Crystal record: Nb5CrN6 (C2/m)

Nb5CrN6 was modelled from Ti5CrN6 (C2/m) by replacing Ti by Nb.

How was it computed?
PBEsol: plane-wave DFT (our DFT code), gave the structure
HSE06: hybrid DFT (our DFT code), relaxed for itself
SevenNet-0: machine-learned potential, relaxed for itself

Computing times, on virtual CPUs of a shared AMD EPYC server
Method | k-points | One run
PBEsol (our DFT code) | 8×8×7 | 1.9 min on 1 CPU
r2SCAN (VASP) | 8×8×7 | not given
HSEsol (our DFT code) | 4×4×4 | 99 s on 2 CPUs
HSE06 (our DFT code) | 8×8×7 | 76 s on 16 CPUs
SevenNet-0 | n/a | under 1 s on 1 CPU
PBEsol+DMFT (w2dynamics) | 8×8×6 | not given
One run is the wall time to compute the 12-atom cell from scratch, at fixed geometry with those k-points, plus any analysis of its bands, orbitals and charges, which differs between methods. DMFT's k-points and times are for primitive cells, which can have fewer atoms, and one run covers its bands and all the iterations of its loop.

A machine-learned potential finds that this structure, once disturbed, distorts and gains at least 28 meV per atom. HSE06 tends to make a metal's bands too wide and its moments too large, so a GGA is often nearer to measurement. The density of states is a broadened average over interpolated bands, and can be 20% or more from the value at the Fermi level itself. Bulk Nb5CrN6 was computed with parallel spins. At its relaxed geometry under PBEsol, the lower of two antiparallel starts ends about 25 meV per magnetic atom lower, so the moment, gap and stability given are not the ground state's.

What does the calculation predict?
Formation energy (eV/atom): PBEsol gives −1.053, HSE06 gives −0.988, SevenNet-0 gives −0.831
Spin moment per atom (μB): PBEsol gives 0.22, HSE06 gives 0.25
Volume per atom (Å³): PBEsol gives 10.20, HSE06 gives 10.27, SevenNet-0 gives 10.64
Density of states within 0.4 eV of E_F (states/eV per atom): PBEsol gives 0.50, HSE06 gives 0.31

It has no band gap in PBEsol, and the states at the Fermi level are mainly Nb d. It has none in HSE06 either. Dynamical mean-field theory (PBEsol+DMFT in w2dynamics; U = 5.7 eV and J = 0.7 eV on Cr d; U = 3.1 eV and J = 0.48 eV on Nb d; a static U of 6 eV on N p) describes the paramagnet at 600 K. Such results depend on U and J, and some true Mott insulators stay metals. The paramagnet is a metal whose carriers scatter off the localised d electrons of Cr, so no mass enhancement is given. It has unscreened d moments of up to 2.5 μB.

What is known of its stability?
At 0 K, SevenNet-0 finds it unstable, with imaginary vibration at the zone centre (down to 119i cm⁻¹).

Where are the atoms?
{"space_group": "C2/m (No. 12)", "abc_angstrom": [5.301, 9.148, 5.335], "angles": [90, 108.84, 90], "sites": [["N", "4i", 0.2342, 0, 0.7501], ["N", "8j", 0.2348, 0.1576, 0.2352], ["Nb", "2d", 0, 0.5, 0.5], ["Nb", "4g", 0, 0.334, 0], ["Nb", "4h", 0, 0.1746, 0.5], ["Cr", "2a", 0, 0, 0]]}